Relaxed structures: MoN

The crystal structure of MoN was changed from P63/mmc to rocksalt, Pm-3m, Pnma or zinc blende. The composition was held, and the atoms and the lattice relaxed within each structure's symmetry.

MoN (P63/mmc), relaxed in MS1 (VASP):
{"group": "P6_3/mmc", "cell": {"a": 2.847, "c": 11.398}, "sites": [["Mo", "2a", 0, 0, 0], ["Mo", "2b", 0, 0, 0.25], ["N", "4f", "1/3", "2/3", 0.13]]}

MoN (P63/mmc), relaxed in MS2 (VASP):
{"group": "P6_3/mmc", "cell": {"a": 2.845, "c": 11.388}, "sites": [["Mo", "2a", 0, 0, 0], ["Mo", "2b", 0, 0, 0.25], ["N", "4f", "1/3", "2/3", 0.1298]]}

MoN (Fm-3m), unstable to distortion according to a learned potential, relaxed in r2SCAN (VASP):
{"group": "Fm-3m", "cell": {"a": 4.33}, "sites": [["Mo", "4a", 0, 0, 0], ["N", "4b", 0, 0, 0.5]]}

MoN (Fm-3m), unstable to distortion according to a learned potential, relaxed in MS1 (VASP):
{"group": "Fm-3m", "cell": {"a": 4.323}, "sites": [["Mo", "4a", 0, 0, 0], ["N", "4b", 0, 0, 0.5]]}

MoN (Fm-3m), unstable to distortion according to a learned potential, relaxed in MS2 (VASP):
{"group": "Fm-3m", "cell": {"a": 4.321}, "sites": [["Mo", "4a", 0, 0, 0], ["N", "4b", 0, 0, 0.5]]}

MoN (Pm-3m), relaxed in r2SCAN (VASP):
{"group": "Pm-3m", "cell": {"a": 4.099}, "sites": [["Mo", "3c", 0, 0.5, 0.5], ["N", "3d", 0, 0, 0.5]]}

MoN (Pm-3m), relaxed in PBEsol (VASP):
{"group": "Pm-3m", "cell": {"a": 4.076}, "sites": [["Mo", "3c", 0, 0.5, 0.5], ["N", "3d", 0, 0, 0.5]]}

MoN (Pm-3m), relaxed in MS1 (VASP):
{"group": "Pm-3m", "cell": {"a": 4.095}, "sites": [["Mo", "3c", 0, 0.5, 0.5], ["N", "3d", 0, 0, 0.5]]}

MoN (Pm-3m), relaxed in MS2 (VASP):
{"group": "Pm-3m", "cell": {"a": 4.091}, "sites": [["Mo", "3c", 0, 0.5, 0.5], ["N", "3d", 0, 0, 0.5]]}

MoN (Pnma), relaxed in MS1 (VASP):
{"group": "Pnma", "cell": {"a": 5.624, "b": 2.856, "c": 5.009}, "sites": [["Mo", "4c", 0.001, 0.25, 0.7753], ["N", "4c", 0.2354, 0.25, 0.4174]]}

MoN (Pnma), relaxed in MS2 (VASP):
{"group": "Pnma", "cell": {"a": 5.631, "b": 2.853, "c": 4.986}, "sites": [["Mo", "4c", 0.0004, 0.25, 0.772], ["N", "4c", 0.2366, 0.25, 0.417]]}

MoN (F-43m), unstable to distortion according to a learned potential, relaxed in r2SCAN (VASP):
{"group": "F-43m", "cell": {"a": 4.634}, "sites": [["Mo", "4a", 0, 0, 0], ["N", "4d", 0.25, 0.25, 0.75]]}

MoN (F-43m), unstable to distortion according to a learned potential, relaxed in MS1 (VASP):
{"group": "F-43m", "cell": {"a": 4.634}, "sites": [["Mo", "4a", 0, 0, 0], ["N", "4d", 0.25, 0.25, 0.75]]}

MoN (F-43m), unstable to distortion according to a learned potential, relaxed in MS2 (VASP):
{"group": "F-43m", "cell": {"a": 4.63}, "sites": [["Mo", "4a", 0, 0, 0], ["N", "4d", 0.25, 0.25, 0.75]]}
